Relaxed structures: Ba2CuHgS4

One point defect at a time was put into Ba2CuHgS4: Hg-on-S antisite (5-fold site); Cu vacancy; Hg vacancy. The perfect cell has 32 atoms. Its lattice was held, and the atoms relaxed.

Ba2CuHgS4 (P4/mmm), relaxed in r2SCAN+D3(BJ):
{"group": "P4/mmm", "cell": {"a": 4.563, "c": 11.039}, "sites": [["Ba", "2h", 0.5, 0.5, 0.3025], ["Cu", "1b", 0, 0, 0.5], ["Hg", "1a", 0, 0, 0], ["S", "2e", 0, 0.5, 0.5], ["S", "2g", 0, 0, 0.2099]]}

A neutral Hg-on-S antisite (5-fold site) in Ba2CuHgS4 (P4/mmm), 32-atom cell, relaxed in r2SCAN:
32
Lattice="0 9.1758 0 -9.1758 0 0 4.5879 4.5879 11.1385" pbc="T T T"
S -0.002 4.584 2.262
S -4.592 9.174 2.262
S -0.006 9.17 2.283
S -4.591 4.584 2.438
Ba -6.88 2.296 3.317
Ba -2.313 2.306 3.314
Ba -6.87 6.862 3.314
Ba -2.302 6.874 3.328
Cu -4.592 4.584 4.908
S -4.595 2.276 5.481
S -6.9 4.581 5.481
S -2.286 4.585 5.487
Cu -0.005 4.583 5.457
S -4.591 6.89 5.487
Cu -4.593 9.17 5.457
Cu -0.005 9.171 5.489
S -0.003 6.888 5.589
S -2.287 9.172 5.589
S 2.277 9.17 5.586
S -0.006 11.453 5.586
Ba 2.38 6.782 7.639
Ba -2.394 11.555 7.639
Ba -2.384 6.792 7.687
Ba 2.378 11.553 7.679
S -0.008 4.576 8.741
S -4.6 9.168 8.741
S -4.594 4.582 8.781
Hg -1.017 8.158 10.951
Hg 1.171 10.347 11.028
Hg -4.599 4.576 11.107
Hg -0.001 4.578 11.072
Hg -4.598 9.175 11.072

A neutral Hg-on-S antisite (5-fold site) in Ba2CuHgS4 (P4/mmm), 32-atom cell, relaxed in PBEsol:
32
Lattice="0 9.0562 0 -9.0562 0 0 4.5281 4.5281 10.8966" pbc="T T T"
S -0.008 4.526 2.28
S -4.53 9.048 2.28
S -0.008 9.048 2.295
S -4.533 4.523 2.355
Ba -6.791 2.265 3.241
Ba -2.283 2.273 3.243
Ba -6.783 6.773 3.243
Ba -2.272 6.784 3.258
Cu -4.533 4.523 4.758
Cu -0.007 4.521 5.261
Cu -4.535 9.049 5.261
Cu -0.007 9.049 5.263
S -4.537 2.257 5.374
S -6.799 4.519 5.374
S -2.271 4.523 5.385
S -4.533 6.785 5.385
S -0.005 6.795 5.468
S 2.248 9.049 5.463
S -2.261 9.051 5.468
S -0.007 11.304 5.463
Ba 2.336 6.698 7.506
Ba -2.358 11.393 7.506
Ba 2.338 11.394 7.543
Ba -2.348 6.708 7.555
S -0.009 4.509 8.521
S -4.547 9.047 8.521
S -4.537 4.519 8.558
Hg -0.955 8.101 10.681
Hg 4.499 9.065 10.848
Hg 1.181 10.237 10.817
Hg 0.009 13.555 10.848
Hg 4.509 13.565 10.878

A neutral Cu vacancy in Ba2CuHgS4 (P4/mmm), 32-atom cell, relaxed in r2SCAN:
{"group": "I4/mmm", "cell": {"a": 9.176, "c": 22.277}, "sites": [["Ba", "16m", 0.2471, 0.2471, 0.0986], ["Cu", "2b", 0, 0, 0.5], ["Cu", "4c", 0, 0.5, 0], ["Hg", "4d", 0, 0.5, 0.25], ["Hg", "4e", 0, 0, 0.2516], ["S", "4e", 0, 0, 0.1476], ["S", "4e", 0, 0, 0.3557], ["S", "8g", 0, 0.5, 0.146], ["S", "8i", 0, 0.2596, 0], ["S", "8j", 0, 0.2492, 0.5]]}

A neutral Cu vacancy in Ba2CuHgS4 (P4/mmm), 32-atom cell, relaxed in PBEsol:
{"group": "I4/mmm", "cell": {"a": 9.056, "c": 21.793}, "sites": [["Ba", "16m", 0.2475, 0.2475, 0.0993], ["Cu", "2b", 0, 0, 0.5], ["Cu", "4c", 0, 0.5, 0], ["Hg", "4d", 0, 0.5, 0.25], ["Hg", "4e", 0, 0, 0.2515], ["S", "4e", 0, 0, 0.1455], ["S", "4e", 0, 0, 0.3577], ["S", "8g", 0, 0.5, 0.1439], ["S", "8i", 0, 0.2561, 0], ["S", "8j", 0, 0.2495, 0.5]]}

A neutral Hg vacancy in Ba2CuHgS4 (P4/mmm), 32-atom cell, relaxed in r2SCAN:
{"group": "I4/mmm", "cell": {"a": 9.176, "c": 22.277}, "sites": [["Ba", "16m", 0.2465, 0.2465, 0.1488], ["Cu", "4d", 0, 0.5, 0.25], ["Cu", "4e", 0, 0, 0.2226], ["Hg", "2b", 0, 0, 0.5], ["Hg", "4c", 0, 0.5, 0], ["S", "4e", 0, 0, 0.1188], ["S", "4e", 0, 0, 0.3961], ["S", "8g", 0, 0.5, 0.1041], ["S", "16n", 0, 0.2529, 0.2508]]}

A neutral Hg vacancy in Ba2CuHgS4 (P4/mmm), 32-atom cell, relaxed in PBEsol:
{"group": "I4/mmm", "cell": {"a": 9.056, "c": 21.793}, "sites": [["Ba", "16m", 0.2458, 0.2458, 0.1482], ["Cu", "4d", 0, 0.5, 0.25], ["Cu", "4e", 0, 0, 0.2203], ["Hg", "2b", 0, 0, 0.5], ["Hg", "4c", 0, 0.5, 0], ["S", "4e", 0, 0, 0.1157], ["S", "4e", 0, 0, 0.3942], ["S", "8g", 0, 0.5, 0.1062], ["S", "16n", 0, 0.2507, 0.2516]]}

A neutral Hg vacancy in Ba2CuHgS4 (P4/mmm), 32-atom cell, relaxed in r2SCAN+D3(BJ):
{"group": "I4/mmm", "cell": {"a": 9.125, "c": 22.077}, "sites": [["Ba", "16m", 0.2463, 0.2463, 0.148], ["Cu", "4d", 0, 0.5, 0.25], ["Cu", "4e", 0, 0, 0.2215], ["Hg", "2b", 0, 0, 0.5], ["Hg", "4c", 0, 0.5, 0], ["S", "4e", 0, 0, 0.1166], ["S", "4e", 0, 0, 0.3954], ["S", "8g", 0, 0.5, 0.1049], ["S", "16n", 0, 0.2521, 0.2511]]}
